Relaxed structures: Nb2Mo3S7Se3

One point defect at a time was put into Nb2Mo3S7Se3: Nb-on-Mo antisite (next to 3 S and 3 Se); S-on-Mo antisite (next to 4 S and 2 Se). The perfect cell has 45 atoms. Its lattice was held, and the atoms relaxed.

Nb2Mo3S7Se3 (Cm), relaxed in rVV10:
{"group": "Cm", "cell": {"a": 12.568, "b": 3.325, "c": 14.839, "beta": 106.22}, "sites": [["Mo", "2a", 0.2, 0, 0.4023], ["Mo", "2a", 0.3006, 0.5, 0.5998], ["Mo", "2a", 0.3962, 0, 0.7988], ["Nb", "2a", 0.0996, 0.5, 0.2081], ["Nb", "2a", 0.4889, 0.5, 0.9907], ["S", "2a", 0.0141, 0, 0.2903], ["S", "2a", 0.0459, 0, 0.846], ["S", "2a", 0.1199, 0.5, 0.4851], ["S", "2a", 0.2177, 0, 0.6801], ["S", "2a", 0.2515, 0, 0.2547], ["S", "2a", 0.3054, 0.5, 0.8758], ["S", "2a", 0.4161, 0, 0.0855], ["Se", "2a", 0.1577, 0.5, 0.0497], ["Se", "2a", 0.362, 0.5, 0.449], ["Se", "2a", 0.4624, 0, 0.6502]]}

A neutral Nb-on-Mo antisite (next to 3 S and 3 Se) in Nb2Mo3S7Se3 (Cm), 45-atom cell, relaxed in r2SCAN+D3(BJ):
45
Lattice="-6.2421 -4.9148 -0.0619 -6.2421 4.9148 -0.0619 4.2689 0 -14.0052" pbc="T T T"
Nb -8.125 -0.001 -13.992
Nb -1.881 -1.638 -13.917
Nb -1.883 1.64 -13.93
S -6.33 -0.009 -12.379
S -0.094 -1.638 -12.297
S -0.088 1.647 -12.317
S -3.195 -1.638 -11.904
S 3.037 -0.008 -11.858
S -3.205 1.647 -11.92
Mo -1.543 -3.296 -11.254
Mo -1.543 0.019 -11.254
Mo -1.542 3.277 -11.246
S -6.069 -1.638 -9.625
S 0.183 0.037 -9.581
S -6.059 1.601 -9.643
Se -2.991 -3.305 -9.177
Se -2.991 0.029 -9.177
Se -2.976 3.277 -9.166
Mo -7.432 -0.014 -8.508
Nb -1.18 -1.638 -8.441
Mo -1.189 1.652 -8.446
S -5.682 -3.278 -6.871
S -5.682 0.001 -6.871
S -5.654 3.277 -6.83
Se -8.815 0.003 -6.399
Se -2.584 -1.638 -6.297
Se -2.573 1.635 -6.338
Mo -7.021 -1.638 -5.722
Mo -7.015 1.633 -5.698
Mo -0.773 0.005 -5.637
S -5.193 -1.638 -4.127
S 1.053 0.006 -4.051
S -5.189 1.632 -4.113
S -8.292 -1.638 -3.665
S -8.285 1.634 -3.651
S -2.043 0.004 -3.589
Nb -6.603 -3.269 -2.988
Nb -6.603 -0.007 -2.988
Nb -6.602 3.277 -2.992
S -4.844 3.277 -1.251
S -4.846 -3.275 -1.246
S -4.846 -0.002 -1.246
Se -7.982 -3.275 -0.777
Se -7.982 -0.002 -0.777
Se -7.984 3.277 -0.782

A neutral Nb-on-Mo antisite (next to 3 S and 3 Se) in Nb2Mo3S7Se3 (Cm), 45-atom cell, relaxed in rVV10:
45
Lattice="-6.2835 -4.987 -0.0649 -6.2835 4.987 -0.0649 4.2925 0 -14.2043" pbc="T T T"
Nb -8.182 -0.001 -14.203
Nb -1.897 -1.662 -14.124
Nb -1.899 1.663 -14.138
S -6.362 -0.009 -12.565
S -0.085 -1.662 -12.48
S -0.079 1.672 -12.5
S -3.229 -1.662 -12.082
S -3.24 1.671 -12.098
S 3.044 -0.009 -12.033
Mo -1.555 -3.345 -11.421
Mo -1.555 0.02 -11.421
Mo -1.554 3.325 -11.412
S -6.1 -1.662 -9.767
S -6.091 1.626 -9.784
S 0.192 0.036 -9.72
Se -3.033 -3.352 -9.311
Se -3.033 0.027 -9.311
Se -3.02 3.325 -9.3
Nb -1.188 -1.662 -8.564
Mo -7.482 -0.014 -8.633
Mo -1.198 1.676 -8.568
S -5.71 -3.326 -6.97
S -5.71 0.001 -6.97
S -5.683 3.325 -6.93
Se -8.895 0.003 -6.491
Se -2.621 -1.662 -6.388
Se -2.611 1.659 -6.426
Mo -7.065 -1.662 -5.802
Mo -7.059 1.657 -5.779
Mo -0.776 0.005 -5.714
S -5.213 -1.662 -4.181
S -5.209 1.656 -4.167
S 1.074 0.006 -4.102
S -8.355 -1.662 -3.716
S -8.348 1.658 -3.702
S -2.064 0.005 -3.637
Nb -6.643 -3.317 -3.028
Nb -6.643 -0.008 -3.028
Nb -6.643 3.325 -3.034
S -4.867 -3.323 -1.261
S -4.867 -0.001 -1.261
S -4.865 3.325 -1.266
Se -8.058 -3.323 -0.789
Se -8.058 -0.002 -0.789
Se -8.059 3.325 -0.794

A neutral S-on-Mo antisite (next to 4 S and 2 Se) in Nb2Mo3S7Se3 (Cm), 45-atom cell, relaxed in r2SCAN+D3(BJ):
45
Lattice="-6.2421 -4.9148 -0.0619 -6.2421 4.9148 -0.0619 4.2689 0 -14.0052" pbc="T T T"
Nb -1.903 -1.633 -13.969
Nb -8.146 -0.002 -14.021
Nb -1.897 1.617 -13.981
S -6.351 0.015 -12.387
S -0.11 -1.622 -12.315
S -0.116 1.648 -12.313
S -3.196 -1.615 -11.916
S 3.036 0.01 -11.863
S -3.182 1.644 -11.919
Mo -1.552 -3.263 -11.255
Mo -1.538 0.012 -11.224
Mo -1.545 3.306 -11.244
S -6.064 -1.57 -9.652
S -6.067 1.639 -9.662
S 0.169 0.031 -9.533
Se -3.006 -3.267 -9.196
Se -2.989 3.321 -9.185
Se -2.955 0.043 -9.143
Mo -1.196 -1.664 -8.484
Mo -7.45 0.046 -8.512
Mo -1.178 1.731 -8.467
S -5.689 3.261 -6.95
S -5.682 -3.114 -6.92
S -5.665 0.085 -6.898
Se -2.624 -1.647 -6.41
Se -8.858 0.05 -6.412
Se -2.555 1.758 -6.396
Mo -7.016 -1.537 -5.795
Mo -7.038 1.646 -5.722
S -0.771 -0.679 -5.201
S -5.207 -1.65 -4.151
S -5.169 1.625 -4.136
S 1.078 0.02 -3.919
S -8.268 -1.654 -3.701
S -8.324 1.612 -3.65
S -2.041 0.01 -3.471
Nb -6.604 0.015 -2.975
Nb -6.584 -3.257 -2.916
Nb -6.596 3.19 -2.917
S -4.833 -0.02 -1.251
S -4.818 -3.279 -1.209
S -4.83 3.264 -1.21
Se -8.017 -3.283 -0.755
Se -8.01 -0.016 -0.792
Se -8.005 3.254 -0.742

A neutral S-on-Mo antisite (next to 4 S and 2 Se) in Nb2Mo3S7Se3 (Cm), 45-atom cell, relaxed in rVV10:
45
Lattice="-6.2835 -4.987 -0.0649 -6.2835 4.987 -0.0649 4.2925 0 -14.2043" pbc="T T T"
Nb -1.92 -1.653 -14.19
Nb -8.205 0.002 -14.245
Nb -1.911 1.639 -14.184
S -6.387 0.015 -12.574
S -0.105 -1.647 -12.501
S -0.105 1.674 -12.495
S -3.226 -1.638 -12.099
S -3.216 1.669 -12.097
S 3.047 0.011 -12.042
Mo -1.564 -3.313 -11.422
Mo -1.548 0.013 -11.393
Mo -1.556 3.356 -11.409
S -6.095 -1.592 -9.795
S -6.099 1.657 -9.807
S 0.18 0.03 -9.676
Se -3.05 -3.315 -9.332
Se -2.996 0.04 -9.283
Se -3.036 3.369 -9.323
Mo -1.199 -1.692 -8.613
Mo -7.503 0.043 -8.636
Mo -1.187 1.755 -8.598
S -5.704 3.288 -7.064
S -5.738 -3.177 -7.012
S -5.697 0.079 -6.994
Se -2.671 -1.679 -6.51
Se -8.945 0.055 -6.502
Se -2.595 1.782 -6.487
Mo -7.072 -1.558 -5.87
Mo -7.083 1.67 -5.805
S -0.783 -0.685 -5.258
S -5.227 -1.67 -4.21
S -5.193 1.651 -4.188
S 1.115 0.032 -3.948
S -8.334 -1.676 -3.749
S -8.378 1.638 -3.699
S -2.063 0.019 -3.506
Nb -6.643 0.005 -3.01
Nb -6.629 3.248 -2.953
Nb -6.616 -3.295 -2.945
S -4.848 -0.013 -1.268
S -4.83 -3.323 -1.216
S -4.847 3.31 -1.222
Se -8.095 -3.329 -0.763
Se -8.088 -0.011 -0.805
Se -8.078 3.302 -0.755
